Crystal record: TiHfCr4 (F-43m)

TiHfCr4 was modelled from TiTaCr4 (F-43m) by replacing Ta by Hf.

We optimised the atoms and lattice with plane-wave r2SCAN in our DFT code, keeping the symmetry. For comparison we relaxed it with the hybrid HSE06 (our DFT code), PBEsol (our DFT code) and the machine-learned potential MACE-MPA-0.

Computing times, on virtual CPUs of a shared AMD EPYC server
Method | k-points | One run
r2SCAN (our DFT code) | 9×9×9 | 42 s on 1 CPU
r2SCAN (VASP) | 9×9×9 | not given
PBEsol (our DFT code) | 9×9×9 | 33 s on 1 CPU
MS-PBEl (VASP) | 9×9×9 | not given
revTPSS (VASP) | 9×9×9 | not given
HSE06 (our DFT code) | 7×7×7 | 1.9 min on 4 CPUs
MACE-MPA-0 | n/a | under 1 s on 1 CPU
PBEsol+DMFT (w2dynamics) | 16×16×16 | not given
One run is the wall time to compute the 6-atom cell from scratch, at fixed geometry with those k-points, plus any analysis of its bands, orbitals and charges, which differs between methods. DMFT's k-points and times are for primitive cells, which can have fewer atoms, and one run covers its bands and all the iterations of its loop.

The properties listed below are for a state with no moment on Cr. HSE06 tends to make a metal's bands too wide and its moments too large, so a GGA is often nearer to measurement. The density of states is a broadened average over interpolated bands, and can be 20% or more from the value at the Fermi level itself.

The crystal is cubic (F-43m). Its primitive cell in fractional coordinates:
a, b, c = 4.909, 4.909, 4.909 Å; α, β, γ = 60°, 60°, 60°
Ti 0 0 0
Cr 0.3748 0.8756 0.3748
Cr 0.3748 0.3748 0.8756
Cr 0.3748 0.3748 0.3748
Cr 0.8756 0.3748 0.3748
Hf 0.75 0.75 0.75

At 0 K, r2SCAN finds no imaginary vibration at the zone centre. In r2SCAN it is unstable against its elements.

Formation energy (eV/atom): r2SCAN gives 0.093, HSE06 gives 0.660, PBEsol gives −0.103, MACE-MPA-0 gives −0.099
Volume per atom (Å³): r2SCAN gives 13.94, HSE06 gives 13.73, PBEsol gives 13.67, MACE-MPA-0 gives 14.33
Bulk modulus (GPa): HSE06 gives 221, PBEsol gives 210, MACE-MPA-0 gives 173
Density of states at E_F (states/eV per atom): r2SCAN gives 0.51, HSE06 gives 0.35, PBEsol gives 0.57
Shear modulus (GPa): HSE06 gives 73, PBEsol gives 73, MACE-MPA-0 gives 45
Debye temperature from elasticity (K): HSE06 gives 404, PBEsol gives 404, MACE-MPA-0 gives 322
Highest phonon at Γ (cm⁻¹): r2SCAN gives 377, HSE06 gives 369, PBEsol gives 391, MACE-MPA-0 gives 336

It has no band gap in r2SCAN, and the states at the Fermi level are mainly Cr d. It has none in HSE06 either. Dynamical mean-field theory (PBEsol+DMFT in w2dynamics; U = 4.5 eV and J = 0.7 eV on Cr d; U = 3.7 eV and J = 0.57 eV on Ti d) describes the paramagnet at 600 K. Such results depend on U and J. The paramagnet is a Fermi liquid. It has a mass enhancement of 1.2 and no large unscreened d moment.